Computed properties of Ta7Cr (Cmmm)

Ta7Cr was modelled from Ta7Mo (Cmmm) by replacing Mo by Cr.

Method
Structure relaxed by r2SCAN in our DFT code. Relaxed separately: the hybrid HSE06 (our DFT code), PBEsol (our DFT code) and the machine-learned potential SevenNet-l3i5.

Computing times, on virtual CPUs of a shared AMD EPYC server
Method | k-points | One run
r2SCAN (our DFT code) | 7×7×12 | 1.7 min on 1 CPU
r2SCAN (VASP) | 7×7×12 | not given
PBEsol (our DFT code) | 7×7×12 | 68 s on 1 CPU
r2SCAN+rVV10 (our DFT code) | 7×7×12 | 64 s on 1 CPU
HSE06 (our DFT code) | 6×6×10 | 51 s on 8 CPUs
SevenNet-l3i5 | n/a | under 1 s on 1 CPU
One run is the wall time to compute the 8-atom cell from scratch, at fixed geometry with those k-points, plus any analysis of its bands, orbitals and charges, which differs between methods.

The properties listed below are for a state with no moment on Cr. HSE06 tends to make a metal's bands too wide and its moments too large, so a GGA is often nearer to measurement. The density of states is a broadened average over interpolated bands, and can be 20% or more from the value at the Fermi level itself.

Structure
data_Ta7Cr
_symmetry_space_group_name_H-M 'Cmmm'
_symmetry_Int_Tables_number 65
_cell_length_a 6.532
_cell_length_b 13.047
_cell_length_c 3.239
_cell_angle_alpha 90
_cell_angle_beta 90
_cell_angle_gamma 90
loop_
_atom_site_label
_atom_site_fract_x
_atom_site_fract_y
_atom_site_fract_z
Cr1 0 0.5 0
Ta1 0 0 0
Ta2 0 0.2454 0
Ta3 0.2636 0.1195 0.5

Stability
At 0 K, r2SCAN finds no imaginary vibration at the zone centre. In r2SCAN it is unstable against its elements.

Properties
Property | r2SCAN | HSE06 | PBEsol | SevenNet-l3i5
Formation energy (eV/atom) | 0.067 | 0.136 | 0.037 | 0.042
Volume per atom (Å³) | 17.25 | 17.35 | 16.88 | 17.68
Bulk modulus (GPa) | n/a | 204 | 211 | 195
Density of states at E_F (states/eV per atom) | 1.23 | 0.96 | 1.25 | n/a
Shear modulus (GPa) | n/a | 43 | 60 | 23
Debye temperature from elasticity (K) | n/a | 215 | 252 | 158
Highest phonon at Γ (cm⁻¹) | 216 | 241 | 210 | 211

It has no band gap in r2SCAN, and the states at the Fermi level are mainly Ta d. It has none in HSE06 either.